Relaxed structures: Ga2PSb

One point defect at a time was put into Ga2PSb: Ga vacancy (next to 1 P and 3 Sb); Ga vacancy (next to 3 P and 1 Sb). The perfect cell has 32 atoms. Its lattice was held, and the atoms relaxed.

A neutral Ga vacancy (next to 1 P and 3 Sb) in Ga2PSb (R3m), 32-atom cell, relaxed in PBEsol (VASP):
{"group": "R3m", "cell": {"a": 8.175, "c": 40.118}, "sites": [["Ga", "3a", 0, 0, 0.0006], ["Ga", "3a", 0, 0, 0.2428], ["Ga", "3a", 0, 0, 0.4989], ["Ga", "9b", 0.0091, 0.5046, 0.4983], ["Ga", "9b", 0.1668, 0.3337, 0.5754], ["Ga", "9b", 0.1672, 0.3345, 0.3372], ["Ga", "9b", 0.1725, 0.3449, 0.0895], ["P", "3a", 0, 0, 0.5582], ["P", "3a", 0, 0, 0.8113], ["P", "9b", 0.0007, 0.5003, 0.8151], ["P", "9b", 0.1667, 0.3334, 0.8915], ["Sb", "3a", 0, 0, 0.066], ["Sb", "3a", 0, 0, 0.3104], ["Sb", "9b", 0.0041, 0.502, 0.3085], ["Sb", "9b", 0.1949, 0.3899, 0.4024]]}

A neutral Ga vacancy (next to 3 P and 1 Sb) in Ga2PSb (R3m), 32-atom cell, spin-polarized, relaxed in PBEsol (VASP):
{"group": "R3m", "cell": {"a": 8.175, "c": 40.118}, "sites": [["Ga", "3a", 0, 0, 0.5034], ["Ga", "3a", 0, 0, 0.7572], ["Ga", "3a", 0, 0, 0.9992], ["Ga", "9b", 0.0029, 0.5014, 0.2487], ["Ga", "9b", 0.0978, 0.5489, 0.9963], ["Ga", "9b", 0.1668, 0.3336, 0.8356], ["Ga", "9b", 0.1696, 0.3392, 0.0932], ["P", "3a", 0, 0, 0.5621], ["P", "3a", 0, 0, 0.817], ["P", "9b", 0.0089, 0.5044, 0.5616], ["P", "9b", 0.1669, 0.3338, 0.1517], ["Sb", "3a", 0, 0, 0.0658], ["Sb", "3a", 0, 0, 0.2571], ["Sb", "9b", 0.0038, 0.5019, 0.0636], ["Sb", "9b", 0.0213, 0.5106, 0.3146]]}
